Crystal record: Ti3ZnAl (Cmcm)

The starting structure is a calculated one from the Alexandria database (agm005812464).

r2SCAN: meta-GGA DFT (our DFT code), gave the structure
HSE06: hybrid DFT (our DFT code), at the r2SCAN geometry
PBEsol: plane-wave DFT (our DFT code), relaxed for itself

Computing times, on virtual CPUs of a shared AMD EPYC server
Method | k-points | One run
r2SCAN (our DFT code) | 7×8×7 | 83 s on 1 CPU
r2SCAN (VASP) | 7×8×7 | not given
PBEsol (our DFT code) | 7×8×7 | 70 s on 1 CPU
MS-PBEl (VASP) | 7×8×7 | not given
r2SCAN (our DFT code, second run) | 7×8×7 | 56 s on 1 CPU
HSE06 (our DFT code) | 7×8×7 | 2 min on 8 CPUs
HSE12 (our DFT code) | 7×8×7 | 2.6 min on 8 CPUs
One run is the wall time to compute the 10-atom cell from scratch, at fixed geometry with those k-points, plus any analysis of its bands, orbitals and charges, which differs between methods.

HSE06 tends to make a metal's bands too wide and its moments too large, so a GGA is often nearer to measurement. The density of states is a broadened average over interpolated bands, and can be 20% or more from the value at the Fermi level itself.

The crystal is orthorhombic (Cmcm). Its primitive cell in JSON:
{"lattice_angstrom": [[3.9517, 0.0, 0.0], [0.0, 0.0, -3.9473], [1.9759, 10.2394, 0.0]], "species": ["Al", "Al", "Ti", "Ti", "Ti", "Ti", "Ti", "Ti", "Zn", "Zn"], "fractional": [[0.3476, 0.75, 0.3048], [0.6524, 0.25, 0.6952], [0.9491, 0.75, 0.1019], [0.0509, 0.25, 0.8981], [0.7498, 0.75, 0.5003], [0.2502, 0.25, 0.4997], [0.5514, 0.75, 0.8973], [0.4486, 0.25, 0.1027], [0.1523, 0.75, 0.6953], [0.8477, 0.25, 0.3047]]}

Formation energy (eV/atom): r2SCAN gives −0.275, PBEsol gives −0.262
Volume per atom (Å³): r2SCAN gives 15.97, PBEsol gives 15.60
Bulk modulus (GPa): PBEsol gives 118
Density of states at E_F (states/eV per atom): r2SCAN gives 0.93, HSE06 gives 0.74, PBEsol gives 0.94
Shear modulus (GPa): PBEsol gives 54
Debye temperature from elasticity (K): PBEsol gives 435

It has no band gap in r2SCAN, and the states at the Fermi level are mainly Ti d. It has none in HSE06 or HSE12 either.

At 0 K, PBEsol finds no imaginary vibration at the zone centre.